Relaxed structures: GeSnTe2

Shear strain was applied to GeSnTe2 between [001] and [110]. The strain is the decrease of the right angle between them, in hundredths of a radian. Indices refer to the conventional cell of the ordered crystal (P4/mmm). On the cubic axes of the simpler crystal in which Sn and Ge aren't told apart, [001] is of the type <100> and [110] is of the type <100>. Only the atoms relaxed in the strained cells.

GeSnTe2 (P4/mmm), unstable to distortion according to a learned potential, relaxed in revTPSS (VASP):
{"group": "P4/mmm", "cell": {"a": 4.324, "c": 6.119}, "sites": [["Ge", "1a", 0, 0, 0], ["Sn", "1d", 0.5, 0.5, 0.5], ["Te", "1b", 0, 0, 0.5], ["Te", "1c", 0.5, 0.5, 0]]}

GeSnTe2 (P4/mmm), +1.5% shear strain between [001] and [110], relaxed in r2SCAN (VASP):
{"group": "C2/m", "cell": {"a": 6.182, "b": 6.182, "c": 6.18, "beta": 90.86}, "sites": [["Ge", "2b", 0, 0.5, 0], ["Sn", "2c", 0, 0, 0.5], ["Te", "2a", 0, 0, 0], ["Te", "2d", 0, 0.5, 0.5]]}

GeSnTe2 (P4/mmm), +1.5% shear strain between [001] and [110], relaxed in PBEsol (GPAW):
{"group": "C2/m", "cell": {"a": 6.094, "b": 6.094, "c": 6.098, "beta": 90.86}, "sites": [["Ge", "2b", 0, 0.5, 0], ["Sn", "2c", 0, 0, 0.5], ["Te", "2a", 0, 0, 0], ["Te", "2d", 0, 0.5, 0.5]]}

GeSnTe2 (P4/mmm), +1.5% shear strain between [001] and [110], relaxed in LDA (VASP):
{"group": "C2/m", "cell": {"a": 6.066, "b": 6.066, "c": 6.069, "beta": 90.86}, "sites": [["Ge", "2b", 0, 0.5, 0], ["Sn", "2c", 0, 0, 0.5], ["Te", "2a", 0, 0, 0], ["Te", "2d", 0, 0.5, 0.5]]}

GeSnTe2 (P4/mmm), +3% shear strain between [001] and [110], relaxed in r2SCAN (VASP):
{"group": "C2/m", "cell": {"a": 6.183, "b": 6.182, "c": 6.181, "beta": 91.72}, "sites": [["Ge", "2b", 0, 0.5, 0], ["Sn", "2c", 0, 0, 0.5], ["Te", "2a", 0, 0, 0], ["Te", "2d", 0, 0.5, 0.5]]}

GeSnTe2 (P4/mmm), +3% shear strain between [001] and [110], relaxed in PBEsol (GPAW):
{"group": "C2/m", "cell": {"a": 6.095, "b": 6.094, "c": 6.099, "beta": 91.72}, "sites": [["Ge", "2b", 0, 0.5, 0], ["Sn", "2c", 0, 0, 0.5], ["Te", "2a", 0, 0, 0], ["Te", "2d", 0, 0.5, 0.5]]}

GeSnTe2 (P4/mmm), +3% shear strain between [001] and [110], relaxed in LDA (VASP):
{"group": "C2/m", "cell": {"a": 6.066, "b": 6.066, "c": 6.07, "beta": 91.72}, "sites": [["Ge", "2b", 0, 0.5, 0], ["Sn", "2c", 0, 0, 0.5], ["Te", "2a", 0, 0, 0], ["Te", "2d", 0, 0.5, 0.5]]}

GeSnTe2 (P4/mmm), +4.5% shear strain between [001] and [110], relaxed in r2SCAN (VASP):
{"group": "C2/m", "cell": {"a": 6.183, "b": 6.182, "c": 6.181, "beta": 92.58}, "sites": [["Ge", "2b", 0, 0.5, 0], ["Sn", "2c", 0, 0, 0.5], ["Te", "2a", 0, 0, 0], ["Te", "2d", 0, 0.5, 0.5]]}

GeSnTe2 (P4/mmm), +4.5% shear strain between [001] and [110], relaxed in PBEsol (GPAW):
{"group": "C2/m", "cell": {"a": 6.096, "b": 6.094, "c": 6.099, "beta": 92.58}, "sites": [["Ge", "2b", 0, 0.5, 0], ["Sn", "2c", 0, 0, 0.5], ["Te", "2a", 0, 0, 0], ["Te", "2d", 0, 0.5, 0.5]]}

GeSnTe2 (P4/mmm), +4.5% shear strain between [001] and [110], relaxed in LDA (VASP):
{"group": "C2/m", "cell": {"a": 6.067, "b": 6.066, "c": 6.071, "beta": 92.58}, "sites": [["Ge", "2b", 0, 0.5, 0], ["Sn", "2c", 0, 0, 0.5], ["Te", "2a", 0, 0, 0], ["Te", "2d", 0, 0.5, 0.5]]}

GeSnTe2 (P4/mmm), +4.5% shear strain between [001] and [110], relaxed in revTPSS (VASP):
{"group": "C2/m", "cell": {"a": 6.117, "b": 6.115, "c": 6.121, "beta": 92.58}, "sites": [["Ge", "2b", 0, 0.5, 0], ["Sn", "2c", 0, 0, 0.5], ["Te", "2a", 0, 0, 0], ["Te", "2d", 0, 0.5, 0.5]]}
